Crystal record: KRbY2Cd2As4 (Cm)

This crystal was built from RbYCdAs2 (Cmc21; itself made from Ba2CdAs2 by substitution) by replacing 50% of the Rb by K in an ordered pattern.

The geometry is from PBEsol (VASP, 450 eV cutoff) under symmetry constraints. Single-point runs followed with the hybrid HSE06@PBE (GPAW) and r2SCAN (VASP). Values from the machine-learned potential PET-MAD-S 1.6 follow a separate relaxation.

Computing times, on virtual CPUs of a shared server
Method | k-points | One run
PBEsol (VASP) | 6×3×6 | not given
r2SCAN (VASP) | 6×3×6 | not given
HSE06@PBE (GPAW) | 4×2×4 | 5.4 min on 4 CPUs
PET-MAD-S 1.6 | n/a | under 1 s on 1 CPU
One run is the wall time to compute the 10-atom cell from scratch, at fixed geometry with those k-points, plus any analysis of its bands, orbitals and charges, which differs between methods.

Band gap (eV): PBEsol gives 0.72, HSE06@PBE gives 1.38, r2SCAN gives 1.06
Formation energy (eV/atom): PBEsol gives −0.700, PET-MAD-S 1.6 gives −0.891
Volume per atom (Å³): PBEsol gives 26.37, PET-MAD-S 1.6 gives 27.22
Bulk modulus (GPa): PET-MAD-S 1.6 gives 47
Harmonic-mean hole mass (m_e): PBEsol gives 0.38

In PBEsol the valence edge is mainly As p; the conduction edge is mainly Y d.

At 0 K, PET-MAD-S 1.6 finds no imaginary vibration in a supercell of 20 atoms.

Monoclinic, Cm (No. 8), with a = 14.972 Å, b = 4.127 Å, c = 8.536 Å, β = 90.1°
As 2a (0.9451, 0, 0.399), 2a (0.0569, 0, 0.905), 2a (0.7151, 0, 0.548), 2a (0.2843, 0, 0.050)
K 2a (0.5847, 0, 0.232)
Rb 2a (0.4121, 0, 0.726)
Y 2a (0.6841, 0, 0.871), 2a (0.3162, 0, 0.369)
Cd 2a (0.9066, 0, 0.084), 2a (0.0948, 0, 0.584)